Relaxed structures: InGaSb2

Films of InGaSb2 with (11-20) faces were cut to different thicknesses. Each has the bulk's composition, and bare surfaces. The in-plane lattice was held at the bulk's, and all atoms relaxed.

The (11-20) surface of InGaSb2 (P3m1), 11.1 Å film, relaxed in PBEsol:
20
Lattice="7.3494 0 0 0 7.7131 0 0 0 21.9063" pbc="T T F"
Sb 4.707 6.616 6.123
Sb 0.78 3.758 6.439
In 3.459 4.304 6.992
Ga 7.041 6.036 7.142
In 3.727 7.599 8.591
Sb 4.755 2.508 8.675
Ga 0.072 2.618 8.733
Sb 0.885 0.032 8.776
Sb 0.891 3.848 10.953
In 3.733 3.796 10.953
Ga 0.057 6.409 10.953
Sb 4.733 6.42 10.953
Sb 0.885 0.032 13.13
Sb 4.755 2.508 13.231
Ga 0.072 2.618 13.173
In 3.727 7.599 13.315
Ga 7.041 6.036 14.764
In 3.459 4.304 14.914
Sb 0.78 3.758 15.467
Sb 4.707 6.616 15.783
